Computed properties of CdLu2SiO6 (R-3)

CdLu2SiO6 was derived from MgLa2GeO6 (R3) by replacing Ge by Si, then replacing Mg by Cd, then replacing La by Lu.

Our DFT code relaxed the cell in HSE06, with our DFT code's soft PAW datasets, plane waves to 420 eV, Gaussian smearing of 0.02 eV. A copy was also relaxed with r2SCAN (our DFT code), the machine-learned potential SevenNet-l3i5 and PBEsol (our DFT code).

Computing times, on virtual CPUs of a shared AMD EPYC server
Method | k-points | One run
HSE06 (our DFT code) | 6×6×6 | 57 s on 4 CPUs
PBEsol (our DFT code) | 6×6×6 | 28 s on 1 CPU
r2SCAN (our DFT code) | 6×6×6 | 42 s on 1 CPU
r2SCAN (our DFT code, second run) | 6×6×6 | 18 s on 1 CPU
sX-LDA (VASP) | 3×3×3 | not given
SevenNet-l3i5 | n/a | under 1 s on 1 CPU
One run is the wall time to compute the 10-atom cell from scratch, at fixed geometry with those k-points, plus any analysis of its bands, orbitals and charges, which differs between methods.

The crystal is trigonal (R-3). Its primitive cell in extended XYZ format, in Å:
10
Lattice="2.7686 1.5984 4.3437 -2.7686 1.5984 4.3437 0 -3.1969 4.3437" pbc="T T T"
O -0.807 1.991 6.462
O -1.32 -1.694 6.462
O 2.127 -0.296 6.462
O -1.448 0.096 8.678
O 0.641 -1.302 8.678
O 0.807 1.206 8.678
Cd 0 0 3.226
Si 0 0 9.742
Lu 0 0 12.653
Lu 0 0 6.831

Lu has 6 O at 2.18 to 2.35 Å; Cd has 6 O at 2.29 Å; Si has 6 O at 1.80 Å.

At 0 K, HSE06 finds no imaginary vibration at the zone centre.

Property | Method and value
Band gap (eV) | HSE06 gives 4.82, r2SCAN gives 3.81, PBEsol gives 3.12
Formation energy (eV/atom) | HSE06 gives −2.795, r2SCAN gives −2.956, SevenNet-l3i5 gives −2.744, PBEsol gives −2.772
Volume per atom (Å³) | HSE06 gives 11.53, r2SCAN gives 11.49, SevenNet-l3i5 gives 11.89, PBEsol gives 11.46
Mean static permittivity | PBEsol gives 15.1
Bulk modulus (GPa) | SevenNet-l3i5 gives 133, PBEsol gives 144
Harmonic-mean electron mass (m_e) | r2SCAN gives 0.402, PBEsol gives 0.383
Mean electronic permittivity | PBEsol gives 4.41

In HSE06 the gap is indirect.